Relaxed structures: GaBP2

In GaBP2, every Ga atom was replaced by Al, In or Sb. Each began in the structure of GaBP2, and the atoms and the lattice relaxed within its symmetry.

InBP2 (P3m1), relaxed in PBE:
{"group": "P3m1", "cell": {"a": 3.653, "c": 6.36}, "sites": [["B", "1a", 0, 0, 0.5075], ["In", "1c", "2/3", "1/3", 0.0128], ["P", "1a", 0, 0, 0.8155], ["P", "1c", "2/3", "1/3", 0.4122]]}

SbBP2 (P3m1), unstable to distortion according to a learned potential, relaxed in PBE:
{"group": "P3m1", "cell": {"a": 3.437, "c": 7.891}, "sites": [["B", "1a", 0, 0, 0.5248], ["P", "1a", 0, 0, 0.7833], ["P", "1c", "2/3", "1/3", 0.4567], ["Sb", "1c", "2/3", "1/3", 0.9832]]}

InBP2 (P3m1), held on the lattice of GaBP2, relaxed in PBE:
{"group": "P3m1", "cell": {"a": 3.526, "c": 5.96}, "sites": [["B", "1a", 0, 0, 0.4988], ["In", "1c", "2/3", "1/3", 0.0178], ["P", "1a", 0, 0, 0.8149], ["P", "1c", "2/3", "1/3", 0.4165]]}
